Relaxed structures: GeSi7

Hydrostatic pressure was applied to GeSi7. The atoms and the lattice relaxed at each pressure.

GeSi7 (Cm), at 0.5 GPa, relaxed in PBEsol:
{"group": "Cm", "cell": {"a": 12.778, "b": 3.856, "c": 6.671, "beta": 100.04}, "sites": [["Ge", "2a", 0.1249, 0.5, 0.875], ["Si", "2a", 0.1251, 0, 0.3751], ["Si", "2a", 0.188, 0.5, 0.5585], ["Si", "2a", 0.189, 0, 0.0672], ["Si", "2a", 0.3746, 0.5, 0.6236], ["Si", "2a", 0.3755, 0, 0.1264], ["Si", "2a", 0.4347, 0, 0.8116], ["Si", "2a", 0.4382, 0.5, 0.3125]]}

GeSi7 (Cm), at 1 GPa, relaxed in PBEsol:
{"group": "Cm", "cell": {"a": 12.755, "b": 3.849, "c": 6.66, "beta": 100.04}, "sites": [["Ge", "2a", 0.1249, 0.5, 0.875], ["Si", "2a", 0.1251, 0, 0.3751], ["Si", "2a", 0.188, 0.5, 0.5585], ["Si", "2a", 0.189, 0, 0.0672], ["Si", "2a", 0.3746, 0.5, 0.6236], ["Si", "2a", 0.3755, 0, 0.1264], ["Si", "2a", 0.4347, 0, 0.8116], ["Si", "2a", 0.4382, 0.5, 0.3125]]}

GeSi7 (Cm), at 1.5 GPa, relaxed in PBEsol:
{"group": "Cm", "cell": {"a": 12.733, "b": 3.842, "c": 6.648, "beta": 100.04}, "sites": [["Ge", "2a", 0.1249, 0.5, 0.875], ["Si", "2a", 0.1251, 0, 0.3751], ["Si", "2a", 0.188, 0.5, 0.5585], ["Si", "2a", 0.189, 0, 0.0672], ["Si", "2a", 0.3746, 0.5, 0.6236], ["Si", "2a", 0.3755, 0, 0.1264], ["Si", "2a", 0.4347, 0, 0.8116], ["Si", "2a", 0.4382, 0.5, 0.3125]]}

GeSi7 (Cm), at 2 GPa, relaxed in PBEsol:
{"group": "Cm", "cell": {"a": 12.711, "b": 3.836, "c": 6.637, "beta": 100.04}, "sites": [["Ge", "2a", 0.1249, 0.5, 0.875], ["Si", "2a", 0.1251, 0, 0.3751], ["Si", "2a", 0.188, 0.5, 0.5585], ["Si", "2a", 0.189, 0, 0.0671], ["Si", "2a", 0.3746, 0.5, 0.6236], ["Si", "2a", 0.3755, 0, 0.1264], ["Si", "2a", 0.4347, 0, 0.8116], ["Si", "2a", 0.4382, 0.5, 0.3125]]}

GeSi7 (Cm), at 2 GPa, relaxed in r2SCAN:
{"group": "Cm", "cell": {"a": 12.736, "b": 3.843, "c": 6.65, "beta": 100.04}, "sites": [["Ge", "2a", 0.1249, 0.5, 0.875], ["Si", "2a", 0.1251, 0, 0.3751], ["Si", "2a", 0.188, 0.5, 0.5587], ["Si", "2a", 0.1889, 0, 0.0669], ["Si", "2a", 0.3746, 0.5, 0.6238], ["Si", "2a", 0.3754, 0, 0.1263], ["Si", "2a", 0.4349, 0, 0.8117], ["Si", "2a", 0.4381, 0.5, 0.3125]]}
